Relaxed structures: WGeSi

The amount of Mn in WGeSi was varied, by putting it in place of one W atom (site 2 of 3) in cells of 36 and 12 atoms. In each cell the atoms and the lattice relaxed.

WGeSi (Amm2), relaxed in PBE (GPAW):
{"group": "Amm2", "cell": {"a": 9.308, "b": 4.651, "c": 8.073}, "sites": [["Ge", "2a", 0, 0, 0.1672], ["Ge", "2b", 0.5, 0, 0.8329], ["Ge", "4c", 0.2459, 0, 0.6652], ["Si", "2a", 0, 0, 0.841], ["Si", "2b", 0.5, 0, 0.161], ["Si", "4c", 0.2542, 0, 0.3374], ["W", "2a", 0, 0, 0.4966], ["W", "2b", 0.5, 0, 0.4946], ["W", "4c", 0.2503, 0, 0.0008]]}

WGeSi (Amm2), relaxed in PBEsol (VASP):
{"group": "Amm2", "cell": {"a": 9.218, "b": 4.606, "c": 8.001}, "sites": [["Ge", "2a", 0, 0, 0.1671], ["Ge", "2b", 0.5, 0, 0.8334], ["Ge", "4c", 0.2462, 0, 0.665], ["Si", "2a", 0, 0, 0.8406], ["Si", "2b", 0.5, 0, 0.1616], ["Si", "4c", 0.254, 0, 0.3371], ["W", "2a", 0, 0, 0.4968], ["W", "2b", 0.5, 0, 0.495], ["W", "4c", 0.2502, 0, 0.0007]]}

Mn substituting for W (site 2 of 3) in WGeSi (Amm2), 8.33% Mn, spin-polarized, relaxed in PBE (GPAW):
{"group": "Amm2", "cell": {"a": 9.281, "b": 13.913, "c": 8.058}, "sites": [["Ge", "2a", 0, 0, 0.1734], ["Ge", "2b", 0.5, 0, 0.8316], ["Ge", "4c", 0.2399, 0, 0.6624], ["Ge", "4d", 0, 0.1646, 0.6658], ["Ge", "4e", 0.5, 0.1663, 0.3324], ["Ge", "8f", 0.2459, 0.1669, 0.1657], ["Mn", "2a", 0, 0, 0.4942], ["Si", "2a", 0, 0, 0.8444], ["Si", "2b", 0.5, 0, 0.1614], ["Si", "4c", 0.2527, 0, 0.3384], ["Si", "4d", 0, 0.1654, 0.3427], ["Si", "4e", 0.5, 0.1661, 0.6615], ["Si", "8f", 0.2542, 0.1666, 0.8363], ["W", "2b", 0.5, 0, 0.4948], ["W", "4c", 0.2496, 0, 0.0005], ["W", "4d", 0, 0.1659, 0.9968], ["W", "4e", 0.5, 0.1675, 0.9949], ["W", "8f", 0.2497, 0.1664, 0.5004]]}

Mn substituting for W (site 2 of 3) in WGeSi (Amm2), 25% Mn, spin-polarized, relaxed in PBE (GPAW):
12
Lattice="0 4.6193 0 0 -2.3097 -4.0147 -9.2225 0 0" pbc="T T T"
W -6.926 2.31 -4.012
W -2.296 2.31 -4.012
Ge -7.018 0 -2.703
Ge -2.204 0 -2.703
Si -4.611 2.31 -2.716
Ge 0 2.31 -2.651
Ge -4.611 0 -1.361
Si -6.891 2.31 -1.311
Si -2.332 2.31 -1.311
Si 0 0 -1.203
Mn 0 2.31 -0.062
W -4.611 2.31 -0.042

Mn substituting for W (site 2 of 3) in WGeSi (Amm2), 25% Mn, spin-polarized, relaxed in PBEsol (VASP):
12
Lattice="0 4.5717 0 0 -2.2859 -3.9793 -9.1254 0 0" pbc="T T T"
W -6.857 2.286 -3.976
W -2.269 2.286 -3.976
Ge -6.942 0 -2.681
Ge -2.184 0 -2.681
Si -4.563 2.286 -2.688
Ge 0 2.286 -2.629
Ge -4.563 0 -1.346
Si -6.826 2.286 -1.3
Si -2.3 2.286 -1.3
Si 0 0 -1.199
Mn 0 2.286 -0.062
W -4.563 2.286 -0.039

Mn substituting for W (site 2 of 3) in WGeSi (Amm2), 25% Mn, spin-polarized, relaxed in r2SCAN (VASP):
12
Lattice="0 4.596 0 0 -2.298 -3.9675 -9.1758 0 0" pbc="T T T"
W -6.881 2.298 -3.965
W -2.295 2.298 -3.965
Ge -6.979 0 -2.676
Ge -2.197 0 -2.676
Si -4.588 2.298 -2.682
Ge 0 2.298 -2.634
Ge -4.588 0 -1.338
Si -6.852 2.298 -1.296
Si -2.324 2.298 -1.296
Si 0 0 -1.19
W -4.588 2.298 -0.038
Mn 0 2.298 -0.048
